Relaxed structures: NbWTe4

One point defect at a time was put into NbWTe4: Nb vacancy; Te vacancy (site 4 of 4); W vacancy. The perfect cell has 48 atoms. Its lattice was held, and the atoms relaxed.

A neutral Nb vacancy in NbWTe4 (P-3m1), 48-atom cell, relaxed in r2SCAN+rVV10 (doubtful: the cells may differ in a second way, such as a distortion that only some of them made, so their differences needn't come from the stated change):
{"group": "P3m1", "cell": {"a": 7.22, "c": 28.193}, "sites": [["Nb", "1b", "1/3", "2/3", 0.6262], ["Nb", "3d", 0.3503, 0.1751, 0.6259], ["Nb", "3d", 0.5073, 0.0146, 0.3749], ["Te", "1a", 0, 0, 0.0611], ["Te", "1a", 0, 0, 0.1867], ["Te", "1a", 0, 0, 0.5638], ["Te", "1a", 0, 0, 0.6885], ["Te", "1b", "1/3", "2/3", 0.3117], ["Te", "1b", "1/3", "2/3", 0.4377], ["Te", "1b", "1/3", "2/3", 0.8124], ["Te", "1b", "1/3", "2/3", 0.938], ["Te", "3d", 0.0004, 0.5002, 0.1868], ["Te", "3d", 0.0012, 0.5006, 0.6926], ["Te", "3d", 0.0024, 0.5012, 0.5595], ["Te", "3d", 0.3331, 0.1665, 0.8123], ["Te", "3d", 0.3334, 0.1667, 0.9381], ["Te", "3d", 0.3357, 0.1678, 0.3087], ["Te", "3d", 0.338, 0.169, 0.4414], ["Te", "3d", 0.5, 0.0001, 0.061], ["W", "1a", 0, 0, 0.8752], ["W", "1b", "1/3", "2/3", 0.1238], ["W", "3d", 0.3336, 0.1668, 0.1239], ["W", "3d", 0.5001, 0.0002, 0.8752]]}

A neutral Nb vacancy in NbWTe4 (P-3m1), 48-atom cell, relaxed in rVV10 (doubtful: the cells may differ in a second way, such as a distortion that only some of them made, so their differences needn't come from the stated change):
{"group": "P3m1", "cell": {"a": 7.325, "c": 28.289}, "sites": [["Nb", "1b", "1/3", "2/3", 0.626], ["Nb", "3d", 0.3501, 0.175, 0.6257], ["Nb", "3d", 0.5067, 0.0134, 0.3749], ["Te", "1a", 0, 0, 0.0604], ["Te", "1a", 0, 0, 0.1878], ["Te", "1a", 0, 0, 0.5629], ["Te", "1a", 0, 0, 0.6891], ["Te", "1b", "1/3", "2/3", 0.3108], ["Te", "1b", "1/3", "2/3", 0.4386], ["Te", "1b", "1/3", "2/3", 0.8115], ["Te", "1b", "1/3", "2/3", 0.9389], ["Te", "3d", 0.0004, 0.5002, 0.1879], ["Te", "3d", 0.0011, 0.5006, 0.6933], ["Te", "3d", 0.0024, 0.5012, 0.5586], ["Te", "3d", 0.3329, 0.1665, 0.8113], ["Te", "3d", 0.3334, 0.1667, 0.939], ["Te", "3d", 0.3346, 0.1673, 0.3081], ["Te", "3d", 0.3367, 0.1683, 0.442], ["Te", "3d", 0.5, 0.0001, 0.0603], ["W", "1a", 0, 0, 0.8751], ["W", "1b", "1/3", "2/3", 0.124], ["W", "3d", 0.3336, 0.1668, 0.1241], ["W", "3d", 0.5002, 0.0003, 0.8751]]}

A neutral Te vacancy (site 4 of 4) in NbWTe4 (P-3m1), 48-atom cell, relaxed in r2SCAN+rVV10:
{"group": "P3m1", "cell": {"a": 7.22, "c": 28.193}, "sites": [["Nb", "1a", 0, 0, 0.6274], ["Nb", "1c", "2/3", "1/3", 0.3732], ["Nb", "3d", 0.0167, 0.5083, 0.6271], ["Nb", "3d", 0.1922, 0.3844, 0.3727], ["Te", "1a", 0, 0, 0.3266], ["Te", "1a", 0, 0, 0.8121], ["Te", "1a", 0, 0, 0.9377], ["Te", "1c", "2/3", "1/3", 0.0608], ["Te", "1c", "2/3", "1/3", 0.1861], ["Te", "1c", "2/3", "1/3", 0.5644], ["Te", "1c", "2/3", "1/3", 0.6892], ["Te", "3d", 0, 0.5, 0.9377], ["Te", "3d", 0.1658, 0.3317, 0.5605], ["Te", "3d", 0.1659, 0.3318, 0.1864], ["Te", "3d", 0.166, 0.3319, 0.6934], ["Te", "3d", 0.1669, 0.3339, 0.0606], ["Te", "3d", 0.5001, 0.0003, 0.812], ["Te", "3d", 0.5013, 0.0027, 0.3043], ["Te", "3d", 0.5023, 0.0047, 0.4415], ["W", "1a", 0, 0, 0.1232], ["W", "1c", "2/3", "1/3", 0.8749], ["W", "3d", 0.0006, 0.5003, 0.1237], ["W", "3d", 0.1668, 0.3336, 0.8748]]}

A neutral Te vacancy (site 4 of 4) in NbWTe4 (P-3m1), 48-atom cell, relaxed in rVV10:
{"group": "P3m1", "cell": {"a": 7.325, "c": 28.289}, "sites": [["Nb", "1a", 0, 0, 0.6271], ["Nb", "1c", "2/3", "1/3", 0.3733], ["Nb", "3d", 0.0158, 0.5079, 0.6267], ["Nb", "3d", 0.1936, 0.3872, 0.3731], ["Te", "1a", 0, 0, 0.3284], ["Te", "1a", 0, 0, 0.8113], ["Te", "1a", 0, 0, 0.9387], ["Te", "1c", "2/3", "1/3", 0.0598], ["Te", "1c", "2/3", "1/3", 0.1868], ["Te", "1c", "2/3", "1/3", 0.5632], ["Te", "1c", "2/3", "1/3", 0.6898], ["Te", "3d", 0, 0.5, 0.9388], ["Te", "3d", 0.1657, 0.3315, 0.1872], ["Te", "3d", 0.1659, 0.3317, 0.5594], ["Te", "3d", 0.1661, 0.3322, 0.6938], ["Te", "3d", 0.167, 0.334, 0.0594], ["Te", "3d", 0.5002, 0.0004, 0.8112], ["Te", "3d", 0.5015, 0.003, 0.3035], ["Te", "3d", 0.5027, 0.0054, 0.4427], ["W", "1a", 0, 0, 0.123], ["W", "1c", "2/3", "1/3", 0.875], ["W", "3d", 0.0008, 0.5004, 0.1235], ["W", "3d", 0.1668, 0.3337, 0.875]]}

A neutral W vacancy in NbWTe4 (P-3m1), 48-atom cell, relaxed in r2SCAN+rVV10:
{"group": "P3m1", "cell": {"a": 7.22, "c": 28.193}, "sites": [["Nb", "1b", "1/3", "2/3", 0.3744], ["Nb", "1c", "2/3", "1/3", 0.6267], ["Nb", "3d", 0.1584, 0.3167, 0.6268], ["Nb", "3d", 0.3324, 0.1662, 0.3744], ["Te", "1b", "1/3", "2/3", 0.0611], ["Te", "1b", "1/3", "2/3", 0.1871], ["Te", "1b", "1/3", "2/3", 0.5641], ["Te", "1b", "1/3", "2/3", 0.6892], ["Te", "1c", "2/3", "1/3", 0.3089], ["Te", "1c", "2/3", "1/3", 0.4398], ["Te", "1c", "2/3", "1/3", 0.8072], ["Te", "1c", "2/3", "1/3", 0.9425], ["Te", "3d", 0.1648, 0.3297, 0.815], ["Te", "3d", 0.1658, 0.3317, 0.9342], ["Te", "3d", 0.1667, 0.3334, 0.3087], ["Te", "3d", 0.1668, 0.3336, 0.4401], ["Te", "3d", 0.3329, 0.1664, 0.0613], ["Te", "3d", 0.3334, 0.1667, 0.187], ["Te", "3d", 0.3347, 0.1674, 0.5601], ["Te", "3d", 0.3349, 0.1675, 0.6932], ["W", "1c", "2/3", "1/3", 0.1242], ["W", "3d", 0.1668, 0.3337, 0.1242], ["W", "3d", 0.3605, 0.1802, 0.8747]]}

A neutral W vacancy in NbWTe4 (P-3m1), 48-atom cell, relaxed in rVV10:
{"group": "P3m1", "cell": {"a": 7.325, "c": 28.289}, "sites": [["Nb", "1a", 0, 0, 0.3743], ["Nb", "1b", "1/3", "2/3", 0.6264], ["Nb", "3d", 0.3476, 0.1738, 0.6266], ["Nb", "3d", 0.5003, 0.0006, 0.3744], ["Te", "1a", 0, 0, 0.0601], ["Te", "1a", 0, 0, 0.188], ["Te", "1a", 0, 0, 0.5628], ["Te", "1a", 0, 0, 0.6902], ["Te", "1b", "1/3", "2/3", 0.308], ["Te", "1b", "1/3", "2/3", 0.4406], ["Te", "1b", "1/3", "2/3", 0.8066], ["Te", "1b", "1/3", "2/3", 0.9438], ["Te", "3d", 0.0001, 0.5, 0.1879], ["Te", "3d", 0.001, 0.5005, 0.5592], ["Te", "3d", 0.0014, 0.5007, 0.6937], ["Te", "3d", 0.333, 0.1665, 0.4408], ["Te", "3d", 0.3333, 0.1667, 0.3078], ["Te", "3d", 0.3343, 0.1672, 0.9355], ["Te", "3d", 0.3356, 0.1678, 0.8145], ["Te", "3d", 0.5003, 0.0006, 0.0603], ["W", "1b", "1/3", "2/3", 0.1241], ["W", "3d", 0.0265, 0.5132, 0.875], ["W", "3d", 0.3329, 0.1665, 0.1242]]}
